Relaxed structures: SrFeCr2O8

A uniaxial stress strained SrFeCr2O8 along [11-20]. Positive strain is tensile. Indices refer to the conventional cell of the ordered crystal (P-3m1). The atoms and the rest of the lattice relaxed, so that the only stress is the imposed one.

SrFeCr2O8 (P-3m1), spin-polarized, relaxed in PBEsol:
{"group": "P-3m1", "cell": {"a": 5.388, "c": 6.684}, "sites": [["Cr", "2d", "1/3", "2/3", 0.2357], ["Fe", "1b", 0, 0, 0.5], ["O", "2d", "1/3", "2/3", 0.9927], ["O", "6i", 0.1644, 0.3288, 0.3152], ["Sr", "1a", 0, 0, 0]]}

SrFeCr2O8 (P-3m1), -2% uniaxial strain along [11-20], spin-polarized, relaxed in r2SCAN:
{"group": "C2/m", "cell": {"a": 9.454, "b": 5.297, "c": 6.787, "beta": 90.71}, "sites": [["Cr", "4i", 0.1695, 0.5, 0.2366], ["Fe", "2c", 0, 0, 0.5], ["O", "4i", 0.1614, 0, 0.6914], ["O", "4i", 0.1615, 0.5, 0.9975], ["O", "8j", 0.0864, 0.246, 0.3185], ["Sr", "2a", 0, 0, 0]]}

SrFeCr2O8 (P-3m1), -2% uniaxial strain along [11-20], spin-polarized, relaxed in PBEsol:
{"group": "C2/m", "cell": {"a": 9.424, "b": 5.281, "c": 6.718, "beta": 90.76}, "sites": [["Cr", "4i", 0.1693, 0.5, 0.2354], ["Fe", "2c", 0, 0, 0.5], ["O", "4i", 0.1611, 0, 0.691], ["O", "4i", 0.1613, 0.5, 0.9936], ["O", "8j", 0.086, 0.245, 0.3184], ["Sr", "2a", 0, 0, 0]]}

SrFeCr2O8 (P-3m1), -1% uniaxial strain along [11-20], spin-polarized, relaxed in r2SCAN:
{"group": "C2/m", "cell": {"a": 9.41, "b": 5.351, "c": 6.77, "beta": 90.38}, "sites": [["Cr", "4i", 0.1681, 0.5, 0.2366], ["Fe", "2c", 0, 0, 0.5], ["O", "4i", 0.163, 0, 0.6885], ["O", "4i", 0.1638, 0.5, 0.997], ["O", "8j", 0.0846, 0.2467, 0.3169], ["Sr", "2a", 0, 0, 0]]}

SrFeCr2O8 (P-3m1), -1% uniaxial strain along [11-20], spin-polarized, relaxed in PBEsol:
{"group": "C2/m", "cell": {"a": 9.379, "b": 5.334, "c": 6.7, "beta": 90.4}, "sites": [["Cr", "4i", 0.168, 0.5, 0.2355], ["Fe", "2c", 0, 0, 0.5], ["O", "4i", 0.1627, 0, 0.6882], ["O", "4i", 0.1637, 0.5, 0.9931], ["O", "8j", 0.0841, 0.2458, 0.3169], ["Sr", "2a", 0, 0, 0]]}

SrFeCr2O8 (P-3m1), +1% uniaxial strain along [11-20], spin-polarized, relaxed in r2SCAN:
{"group": "C2/m", "cell": {"a": 9.31, "b": 5.459, "c": 6.74, "beta": 90.43}, "sites": [["Cr", "4i", 0.1652, 0.5, 0.7629], ["Fe", "2c", 0, 0, 0.5], ["O", "4i", 0.1672, 0, 0.3198], ["O", "4i", 0.1704, 0.5, 0.0034], ["O", "8j", 0.08, 0.2481, 0.687], ["Sr", "2a", 0, 0, 0]]}

SrFeCr2O8 (P-3m1), +1% uniaxial strain along [11-20], spin-polarized, relaxed in PBEsol:
{"group": "C2/m", "cell": {"a": 9.281, "b": 5.442, "c": 6.67, "beta": 90.47}, "sites": [["Cr", "4i", 0.1654, 0.5, 0.764], ["Fe", "2c", 0, 0, 0.5], ["O", "4i", 0.1664, 0, 0.3197], ["O", "4i", 0.1706, 0.5, 0.0073], ["O", "8j", 0.0799, 0.2474, 0.6868], ["Sr", "2a", 0, 0, 0]]}

SrFeCr2O8 (P-3m1), +2% uniaxial strain along [11-20], spin-polarized, relaxed in r2SCAN:
{"group": "C2/m", "cell": {"a": 9.242, "b": 5.513, "c": 6.737, "beta": 91.04}, "sites": [["Cr", "4i", 0.1633, 0.5, 0.762], ["Fe", "2c", 0, 0, 0.5], ["O", "4i", 0.1711, 0, 0.3283], ["O", "4i", 0.1767, 0.5, 0.0022], ["O", "8j", 0.0763, 0.2488, 0.6903], ["Sr", "2a", 0, 0, 0]]}

SrFeCr2O8 (P-3m1), +2% uniaxial strain along [11-20], spin-polarized, relaxed in PBEsol:
{"group": "C2/m", "cell": {"a": 9.226, "b": 5.496, "c": 6.659, "beta": 91.01}, "sites": [["Cr", "4i", 0.1641, 0.5, 0.7634], ["Fe", "2c", 0, 0, 0.5], ["O", "4i", 0.1689, 0, 0.3253], ["O", "4i", 0.1755, 0.5, 0.0068], ["O", "8j", 0.0773, 0.2483, 0.689], ["Sr", "2a", 0, 0, 0]]}

SrFeCr2O8 (P-3m1), +2% uniaxial strain along [11-20], other dimensions held, spin-polarized, relaxed in r2SCAN:
{"group": "C2/m", "cell": {"a": 9.362, "b": 5.513, "c": 6.753, "beta": 90.0}, "sites": [["Cr", "4i", 0.1645, 0.5, 0.7608], ["Fe", "2c", 0, 0, 0.5], ["O", "4i", 0.1675, 0, 0.32], ["O", "4i", 0.1686, 0.5, 0.0006], ["O", "8j", 0.0804, 0.2491, 0.686], ["Sr", "2a", 0, 0, 0]]}

SrFeCr2O8 (P-3m1), +2% uniaxial strain along [11-20], other dimensions held, spin-polarized, relaxed in PBEsol:
{"group": "C2/m", "cell": {"a": 9.333, "b": 5.496, "c": 6.684, "beta": 90.0}, "sites": [["Cr", "4i", 0.1646, 0.5, 0.762], ["Fe", "2c", 0, 0, 0.5], ["O", "4i", 0.1667, 0, 0.3196], ["O", "4i", 0.1685, 0.5, 0.0046], ["O", "8j", 0.0803, 0.2484, 0.6858], ["Sr", "2a", 0, 0, 0]]}
